Relaxed structures: AgSn3

Shear strain was applied to AgSn3 between [001] and [110]. The strain is the decrease of the right angle between them, in hundredths of a radian. Only the atoms relaxed in the strained cells.

AgSn3 (Pm-3m), +1.5% shear strain between [001] and [110], relaxed in PBE (VASP):
{"group": "C2/m", "cell": {"a": 6.604, "b": 6.604, "c": 4.67, "beta": 90.86}, "sites": [["Ag", "2a", 0, 0, 0], ["Sn", "2b", 0, 0.5, 0], ["Sn", "4f", 0.25, 0.25, 0.5]]}

AgSn3 (Pm-3m), +3% shear strain between [001] and [110], relaxed in PBE (VASP):
{"group": "C2/m", "cell": {"a": 6.605, "b": 6.604, "c": 4.67, "beta": 91.72}, "sites": [["Ag", "2a", 0, 0, 0], ["Sn", "2b", 0, 0.5, 0], ["Sn", "4f", 0.25, 0.25, 0.5]]}

AgSn3 (Pm-3m), +4.5% shear strain between [001] and [110], relaxed in PBE (VASP):
{"group": "C2/m", "cell": {"a": 6.606, "b": 6.604, "c": 4.671, "beta": 92.58}, "sites": [["Ag", "2a", 0, 0, 0], ["Sn", "2b", 0, 0.5, 0], ["Sn", "4f", 0.25, 0.25, 0.5]]}
